Relaxed structures: K2MnGeF6

Films of K2MnGeF6 with (10-10) faces were cut to different thicknesses. Each has the bulk's composition, and bare surfaces. Indices refer to the conventional cell of the ordered crystal (R-3). The in-plane lattice was held at the bulk's, and all atoms relaxed.

The (10-10) surface of K2MnGeF6 (R-3), 3.5 Å film, spin-polarized, relaxed in PBEsol:
20
Lattice="6.0516 0 0 0 14.5585 0 0 0 15.9648" pbc="T T F"
F 1.84 9.285 5.69
Ge 2.908 12.334 6.41
F 1.574 13.664 6.363
Mn 0.389 9.924 6.663
F 4.917 10.925 7.212
K 2.951 1.327 7.554
F 5.925 8.319 7.707
K 3.342 8.719 7.68
F 1.826 11.29 7.675
F 3.643 13.324 7.805
F 5.435 1.235 8.16
F 1.2 3.269 8.29
K 5.736 5.84 8.285
F 3.152 6.239 8.258
K 0.075 13.231 8.411
F 4.16 3.633 8.753
Mn 2.637 4.635 9.301
F 1.452 0.894 9.602
Ge 0.118 2.225 9.555
F 1.186 5.274 10.275

The (10-10) surface of K2MnGeF6 (R-3), 3.5 Å film, spin-polarized, relaxed in r2SCAN:
20
Lattice="6.0743 0 0 0 14.5472 0 0 0 15.9648" pbc="T T F"
F 1.879 9.247 5.677
Ge 2.928 12.389 6.366
F 1.581 13.676 6.369
Mn 0.413 9.902 6.646
F 4.99 10.938 7.253
K 2.97 1.364 7.549
F 1.877 11.315 7.588
F 5.959 8.297 7.696
K 3.374 8.743 7.707
F 3.647 13.331 7.777
F 5.465 1.216 8.188
K 5.738 5.804 8.258
F 3.152 6.25 8.268
F 1.16 3.232 8.377
K 0.067 13.183 8.415
F 4.122 3.609 8.711
Mn 2.624 4.645 9.319
F 1.456 0.871 9.595
Ge 0.109 2.158 9.599
F 1.158 5.3 10.288

The (10-10) surface of K2MnGeF6 (R-3), 5.2 Å film, spin-polarized, relaxed in PBEsol:
30
Lattice="6.0516 0 0 0 14.5585 0 0 0 17.7116" pbc="T T F"
K 2.598 1.404 6.367
F 2.007 13.519 6.603
Ge 3.183 11.961 6.775
F 3.474 5.834 7.14
F 1.243 3.45 7.234
K 2.823 8.31 7.445
F 0.235 8.24 7.599
F 4.35 10.392 7.806
F 1.801 11.179 7.825
F 4.692 0.986 7.86
Mn 2.52 4.643 8.3
F 3.916 12.95 8.266
F 1.781 1.095 8.803
K 0.498 13.262 8.845
Ge 0 2.426 8.856
F 4.271 3.758 8.909
K 5.554 6.15 8.867
Mn 0 9.706 8.856
Mn 3.531 0.209 9.412
F 2.136 6.461 9.446
F 1.359 3.867 9.852
F 4.251 8.233 9.887
F 1.702 9.019 9.905
F 5.817 11.171 10.112
K 3.228 11.101 10.266
F 4.809 1.402 10.478
F 2.577 13.577 10.572
Ge 2.868 7.451 10.937
F 4.045 5.892 11.109
K 3.453 3.449 11.345

The (10-10) surface of K2MnGeF6 (R-3), 7.0 Å film, spin-polarized, relaxed in PBEsol:
40
Lattice="6.0516 0 0 0 14.5585 0 0 0 19.4584" pbc="T T F"
F 1.397 12.97 6.428
F 2.022 3.272 6.46
F 4.336 6.099 6.535
K 2.656 0.863 6.702
Mn 3.136 4.695 6.992
Ge 2.702 11.781 6.991
F 5.295 1.179 7.268
K 3.129 8.195 7.327
F 0.59 8.332 7.677
F 3.391 13.174 8.012
F 4.435 3.646 8.26
F 1.602 11.185 8.436
Ge 5.937 2.366 8.542
F 2.442 5.732 8.547
F 4.656 10.739 8.523
K 5.968 6.009 8.709
K 5.888 13.25 8.696
F 1.596 0.645 9.061
Mn 0.09 9.615 9.059
F 4.339 8.181 9.649
F 4.739 1.524 9.809
Mn 2.936 0.09 10.4
F 1.43 9.061 10.398
K 3.11 3.697 10.749
K 3.19 11.014 10.762
F 0.584 3.974 10.912
Ge 3.14 7.34 10.916
F 4.421 13.525 10.935
F 1.424 13.079 11.022
F 4.642 6.059 11.198
F 5.686 11.091 11.446
F 2.435 1.374 11.782
K 5.948 1.511 12.132
F 3.783 8.527 12.191
Mn 5.941 5.011 12.467
Ge 0.324 12.483 12.467
K 0.37 8.843 12.756
F 4.741 3.606 12.923
F 1.004 6.434 12.998
F 1.629 11.294 13.031

The (10-10) surface of K2MnGeF6 (R-3), 7.0 Å film, spin-polarized, relaxed in r2SCAN:
40
Lattice="6.0743 0 0 0 14.5472 0 0 0 19.4584" pbc="T T F"
F 1.922 3.456 6.129
F 1.401 13.085 6.552
K 2.557 1.058 6.716
F 4.431 6.088 6.701
Mn 3.087 4.732 6.911
Ge 2.727 11.929 7.068
F 5.337 1.008 7.183
K 3.196 8.251 7.455
F 0.606 8.341 7.749
F 4.041 3.19 7.991
F 3.282 13.255 8.261
Ge 5.761 2.331 8.373
F 1.636 11.193 8.43
F 4.699 10.752 8.517
F 2.518 5.608 8.62
K 5.872 13.249 8.715
K 0.013 6.034 8.829
F 1.468 0.744 9.077
Mn 0.142 9.655 9.146
F 4.727 1.424 9.683
F 4.384 8.274 9.775
Mn 2.895 0.043 10.313
F 1.569 8.955 10.381
K 3.024 3.664 10.629
K 3.239 10.996 10.744
F 0.519 4.09 10.838
F 4.413 13.493 10.941
F 1.401 13.053 11.028
Ge 3.35 7.367 11.086
F 5.829 10.991 11.197
F 5.07 6.508 11.467
F 2.431 1.357 11.709
K 5.916 1.447 12.003
F 3.774 8.69 12.275
Ge 0.31 12.317 12.391
Mn 6.025 4.966 12.548
K 0.48 8.64 12.743
F 4.681 3.611 12.758
F 1.636 11.16 12.906
F 1.116 6.242 13.329
